Relaxed structures: Ca3SiO5

In Ca3SiO5, one O atom in 20 (site 3 of 3) was replaced by F or Cl. All runs used one cell of 36 atoms, in which the atoms and the lattice relaxed.

F substituting for O (site 3 of 3) in Ca3SiO5 (P63mc), 1 in 20, spin-polarized, relaxed in HSE06:
36
Lattice="7.1825 -0.0042 0.0168 -3.5948 6.2181 -0.0168 0.026 -0.015 11.1092" pbc="T T T"
Si 3.601 2.064 0.144
O -3.507 6.168 1.32
O 3.579 2.076 1.799
O -0.181 2.638 2.235
O 1.213 5.052 2.235
F -1.293 4.889 2.526
Ca 1.591 1.036 2.793
Ca 5.515 0.959 2.779
Ca 3.486 4.318 2.793
Si 0.283 3.979 3.034
O 7.181 -0.003 4.109
O -0.065 4.18 4.629
O 4.937 1.292 5.188
O 2.276 1.271 5.286
O 3.625 3.607 5.286
Ca -1.968 5.279 5.548
Ca 0.014 1.872 5.579
Ca 1.973 5.266 5.579
Si 3.618 2.054 5.784
O 7.187 -0.007 6.906
O 3.649 2.036 7.44
O 0.023 2.593 7.95
O -1.315 4.902 7.971
O 1.354 4.897 7.95
Ca 1.659 0.93 8.298
Ca 3.612 4.313 8.298
Ca 5.581 0.921 8.351
Si 0.023 4.13 8.502
O -3.559 6.197 9.634
O 0.034 4.123 10.154
O 2.299 1.28 10.692
O 4.967 1.275 10.728
O 3.629 3.583 10.692
Ca -1.948 5.268 11.002
Ca 0.034 1.852 11.072
Ca 2.001 5.259 11.072

F substituting for O (site 3 of 3) in Ca3SiO5 (P63mc), 1 in 20, spin-polarized, relaxed in PBEsol:
36
Lattice="7.1529 0.0002 0.0091 -3.5763 6.1947 -0.0091 0.0143 -0.0082 11.0226" pbc="T T T"
Si 3.587 2.059 0.141
O -3.488 6.144 1.323
O 3.558 2.076 1.804
O -0.17 2.613 2.215
O 1.228 5.036 2.215
F -1.286 4.872 2.508
Ca 5.491 0.96 2.747
Ca 1.581 1.036 2.775
Ca 3.471 4.307 2.775
Si 0.269 3.974 3.016
O 7.147 0.004 4.074
O -0.066 4.168 4.625
O 4.921 1.289 5.126
O 2.245 1.266 5.226
O 3.603 3.617 5.226
Ca 0.003 1.872 5.535
Ca -1.966 5.265 5.518
Ca 1.957 5.256 5.535
Si 3.595 2.054 5.728
O 7.146 0.004 6.849
O 3.625 2.037 7.393
O 0.016 2.574 7.887
O -1.328 4.897 7.9
O 1.356 4.894 7.887
Ca 1.646 0.933 8.234
Ca 3.591 4.302 8.234
Ca 5.549 0.926 8.278
Si 0.016 4.121 8.44
O -3.547 6.178 9.57
O 0.025 4.115 10.101
O 2.268 1.275 10.595
O 4.95 1.272 10.636
O 3.606 3.593 10.595
Ca -1.946 5.253 10.928
Ca 0.026 1.853 10.981
Ca 1.985 5.246 10.981

F substituting for O (site 3 of 3) in Ca3SiO5 (P63mc), 1 in 20, spin-polarized, relaxed in r2SCAN:
36
Lattice="7.1779 0.0014 0.0078 -3.5877 6.217 -0.0078 0.0122 -0.0071 11.0519" pbc="T T T"
Si 3.601 2.067 0.144
O -3.506 6.17 1.326
O 3.574 2.082 1.8
O -0.186 2.64 2.218
O 1.211 5.059 2.218
F -1.299 4.895 2.516
Ca 5.507 0.966 2.745
Ca 1.591 1.038 2.779
Ca 3.486 4.322 2.779
Si 0.287 3.98 3.022
O 7.169 0.007 4.082
O -0.069 4.186 4.62
O 4.926 1.302 5.149
O 2.263 1.279 5.254
O 3.614 3.619 5.254
Ca 0.002 1.882 5.547
Ca -1.97 5.283 5.526
Ca 1.961 5.275 5.547
Si 3.608 2.063 5.75
O 7.17 0.006 6.863
O 3.641 2.043 7.407
O 0.018 2.595 7.916
O -1.319 4.907 7.919
O 1.352 4.905 7.916
Ca 1.655 0.935 8.253
Ca 5.569 0.93 8.297
Ca 3.608 4.318 8.253
Si 0.017 4.136 8.461
O -3.556 6.199 9.595
O 0.023 4.132 10.115
O 2.285 1.287 10.635
O 3.619 3.596 10.635
O 4.955 1.285 10.672
Ca 0.024 1.863 11.007
Ca -1.947 5.27 10.97
Ca 1.989 5.267 11.007

Cl substituting for O (site 3 of 3) in Ca3SiO5 (P63mc), 1 in 20, spin-polarized, relaxed in HSE06:
36
Lattice="7.3172 -0.0692 0.1423 -3.7185 6.3023 -0.1423 0.217 -0.1253 11.1631" pbc="T T T"
Si 3.596 2.079 0.157
O 7.28 -0.048 1.428
O 3.637 2.056 1.816
Cl -1.287 4.898 2.06
O 0.012 2.534 2.405
O 1.41 4.955 2.405
Ca 1.655 1.023 2.746
Ca 3.54 4.289 2.746
Ca 5.71 0.858 2.956
Si 0.616 3.8 3.214
O -3.606 6.237 3.97
O 0.036 4.134 4.697
O 5.134 1.191 5.346
O 2.44 1.193 5.385
O 3.786 3.523 5.385
Ca -1.962 5.288 5.393
Ca 0.127 1.791 5.621
Ca 2.111 5.227 5.621
Si 3.79 1.967 5.891
O -3.562 6.212 6.766
O 3.798 1.963 7.547
O 0.085 2.57 7.921
O 1.416 4.874 7.921
O -1.282 4.895 8.138
Ca 1.767 0.882 8.313
Ca 3.718 4.261 8.313
Ca 5.767 0.826 8.496
Si 0.104 4.096 8.522
O 7.419 -0.128 9.795
O 0.198 4.041 10.167
Ca -1.942 5.277 10.728
O 2.454 1.211 10.772
O 5.155 1.179 10.787
O 3.777 3.502 10.772
Ca 0.148 1.781 11.123
Ca 2.13 5.215 11.123

Cl substituting for O (site 3 of 3) in Ca3SiO5 (P63mc), 1 in 20, spin-polarized, relaxed in PBEsol:
36
Lattice="7.283 -0.0665 0.1025 -3.6991 6.274 -0.1025 0.1584 -0.0915 11.0338" pbc="T T T"
Si 3.594 2.063 0.145
O 7.282 -0.066 1.385
O 3.619 2.049 1.813
Cl -1.307 4.893 2.158
O -0.011 2.521 2.331
O 1.395 4.957 2.331
Ca 1.635 1.048 2.761
Ca 3.494 4.267 2.761
Ca 5.662 0.869 2.863
Si 0.557 3.817 3.15
O -3.635 6.237 3.975
O 0.022 4.126 4.674
O 5.085 1.203 5.242
O 2.377 1.204 5.267
O 3.73 3.547 5.267
Ca -1.976 5.279 5.393
Ca 0.084 1.808 5.555
Ca 2.061 5.23 5.555
Si 3.733 1.983 5.786
O -3.586 6.209 6.735
O 3.736 1.981 7.45
O 0.051 2.563 7.85
O 1.39 4.882 7.85
O -1.325 4.903 7.995
Ca 1.725 0.903 8.225
Ca 3.664 4.262 8.225
Ca 5.704 0.845 8.362
Si 0.057 4.105 8.434
O 7.349 -0.105 9.653
O 0.12 4.069 10.091
O 2.392 1.224 10.612
O 3.72 3.524 10.612
O 5.107 1.19 10.655
Ca -1.976 5.279 10.678
Ca 0.11 1.798 10.994
Ca 2.082 5.213 10.994

Cl substituting for O (site 3 of 3) in Ca3SiO5 (P63mc), 1 in 20, spin-polarized, relaxed in r2SCAN:
36
Lattice="7.3173 -0.068 0.1274 -3.7175 6.303 -0.1274 0.1959 -0.1131 11.0845" pbc="T T T"
Si 3.601 2.078 0.155
O 7.288 -0.051 1.406
O 3.646 2.052 1.817
Cl -1.293 4.903 2.085
O 0.007 2.535 2.378
O 1.408 4.961 2.378
Ca 1.654 1.03 2.739
Ca 3.535 4.288 2.739
Ca 5.696 0.868 2.908
Si 0.61 3.804 3.189
O -3.62 6.247 3.96
O 0.037 4.135 4.682
O 2.426 1.199 5.331
O 5.124 1.198 5.302
O 3.774 3.534 5.331
Ca -1.961 5.289 5.383
Ca 0.113 1.8 5.574
Ca 2.097 5.237 5.574
Si 3.777 1.976 5.84
O -3.578 6.222 6.735
O 3.781 1.974 7.498
O 0.073 2.575 7.875
O 1.406 4.884 7.875
O -1.298 4.906 8.047
Ca 1.755 0.895 8.254
Ca 3.702 4.268 8.254
Ca 5.751 0.837 8.412
Si 0.084 4.108 8.462
O 7.404 -0.118 9.714
O 0.159 4.065 10.111
O 2.435 1.222 10.692
O 5.141 1.189 10.706
O 3.759 3.515 10.692
Ca -1.96 5.288 10.676
Ca 0.129 1.797 11.041
Ca 2.108 5.225 11.041
